Fe2CoNiB4 (Pmm2)

This crystal was built from FeCoB2 (Amm2; itself made from FeB by substitution) by making a 1 + 1 superlattice of Co and Ni (010) planes (on the ordered crystal's own axes).

The geometry is from PBEsol (VASP, 520 eV cutoff) under symmetry constraints. Values from the machine-learned potential PET-OMat-S follow a separate relaxation.

Computing times, on virtual CPUs of a shared server
Method | k-points | One run
PBEsol (VASP) | 14×14×6 | 3.9 min on 16 CPUs
PET-OMat-S | n/a | under 1 s on 1 CPU
One run is the wall time to compute the 8-atom cell from scratch, at fixed geometry with those k-points, plus any analysis of its bands, orbitals and charges, which differs between methods.

The density of states is a broadened average over interpolated bands, and can be 20% or more from the value at the Fermi level itself. The spins were started parallel, and another order may lie lower. A review of the runs doubts the density of states, as the average over energy may be far from the value at the Fermi level itself, and can even change the other way.

The crystal is orthorhombic (Pmm2). Its primitive cell in POSCAR format:
Fe2CoNiB4
1.0
0 0 -2.8302
0 -3.0034 0
-7.2334 0 0
B Fe Ni Co
4 2 1 1
Direct
0 0.5 0.5741
0.5 0.5 0.072
0 0 0.431
0.5 0 0.922
0 0.5 0.8621
0.5 0.5 0.3586
0 0 0.1421
0.5 0 0.6381

At 0 K, PET-OMat-S finds no imaginary vibration in a supercell of 32 atoms.

Property | PBEsol | PET-OMat-S
Formation energy (eV/atom) | −0.431 | −0.333
Spin moment per atom (μB) | 0.15 | n/a
Volume per atom (Å³) | 7.69 | 7.90
Bulk modulus (GPa) | n/a | 270
Density of states within 0.4 eV of E_F (states/eV per atom) | 0.51 | n/a

It has no band gap in PBEsol, and the states at the Fermi level are mainly Fe d and Co d.